Relaxed structures: ZnCN2

In ZnCN2, every Zn atom was replaced by Mg, Cd or Hg. Each began in the structure of ZnCN2, and the atoms and the lattice relaxed within its symmetry.

ZnCN2 (I-42d), relaxed in PBEsol:
{"group": "I-42d", "cell": {"a": 8.786, "c": 5.395}, "sites": [["C", "8d", 0.0699, 0.25, 0.625], ["N", "16e", 0.074, 0.191, 0.8315], ["Zn", "8d", 0.0454, 0.75, 0.125]]}

CdCN2 (I-42d), relaxed in PBEsol:
{"group": "I-42d", "cell": {"a": 9.714, "c": 5.637}, "sites": [["C", "8d", 0.0746, 0.25, 0.625], ["Cd", "8d", 0.044, 0.75, 0.125], ["N", "16e", 0.0761, 0.1886, 0.816]]}

HgCN2 (I-42d), relaxed in r2SCAN:
{"group": "I-42d", "cell": {"a": 9.326, "c": 5.867}, "sites": [["C", "8d", 0.0585, 0.25, 0.625], ["Hg", "8d", 0.0457, 0.25, 0.125], ["N", "16e", 0.0591, 0.1766, 0.798]]}

CdCN2 (I-42d), held on the lattice of ZnCN2, relaxed in PBEsol:
{"group": "I-42d", "cell": {"a": 8.786, "c": 5.395}, "sites": [["C", "8d", 0.0768, 0.25, 0.625], ["Cd", "8d", 0.0181, 0.25, 0.125], ["N", "16e", 0.0725, 0.1503, 0.7831]]}
